Relaxed structures: Mn2CuCoGe2

A uniaxial stress strained Mn2CuCoGe2 along [1-100]. Positive strain is tensile. The atoms and the rest of the lattice relaxed, so that the only stress is the imposed one.

Mn2CuCoGe2 (P-6m2), spin-polarized, relaxed in PBE (VASP):
{"group": "P-6m2", "cell": {"a": 4.111, "c": 5.272}, "sites": [["Co", "1a", 0, 0, 0], ["Cu", "1f", "2/3", "1/3", 0.5], ["Ge", "1b", 0, 0, 0.5], ["Ge", "1e", "2/3", "1/3", 0], ["Mn", "2h", "1/3", "2/3", 0.2464]]}

Mn2CuCoGe2 (P-6m2), -0.8% uniaxial strain along [1-100], spin-polarized, relaxed in PBE (VASP):
{"group": "Amm2", "cell": {"a": 5.277, "b": 4.127, "c": 7.063}, "sites": [["Co", "2a", 0, 0, 0.3336], ["Cu", "2b", 0.5, 0, 0], ["Ge", "2a", 0, 0, 0.9991], ["Ge", "2b", 0.5, 0, 0.3344], ["Mn", "4c", 0.2464, 0, 0.6665]]}

Mn2CuCoGe2 (P-6m2), +0.8% uniaxial strain along [1-100], spin-polarized, relaxed in PBE (VASP):
{"group": "Amm2", "cell": {"a": 5.267, "b": 4.093, "c": 7.177}, "sites": [["Co", "2a", 0, 0, 0.6668], ["Cu", "2b", 0.5, 0, 0], ["Ge", "2a", 0, 0, 0.9991], ["Ge", "2b", 0.5, 0, 0.6678], ["Mn", "4c", 0.2464, 0, 0.3331]]}

Mn2CuCoGe2 (P-6m2), +1.6% uniaxial strain along [1-100], spin-polarized, relaxed in PBE (VASP):
{"group": "Amm2", "cell": {"a": 5.26, "b": 4.077, "c": 7.234}, "sites": [["Co", "2a", 0, 0, 0.6669], ["Cu", "2b", 0.5, 0, 0.0002], ["Ge", "2a", 0, 0, 0.9981], ["Ge", "2b", 0.5, 0, 0.669], ["Mn", "4c", 0.2465, 0, 0.3329]]}

Mn2CuCoGe2 (P-6m2), +1.6% uniaxial strain along [1-100], other dimensions held, spin-polarized, relaxed in PBE (VASP):
{"group": "Amm2", "cell": {"a": 5.272, "b": 4.111, "c": 7.234}, "sites": [["Co", "2a", 0, 0, 0.6669], ["Cu", "2b", 0.5, 0, 0], ["Ge", "2a", 0, 0, 0.9988], ["Ge", "2b", 0.5, 0, 0.6681], ["Mn", "4c", 0.2465, 0, 0.3331]]}
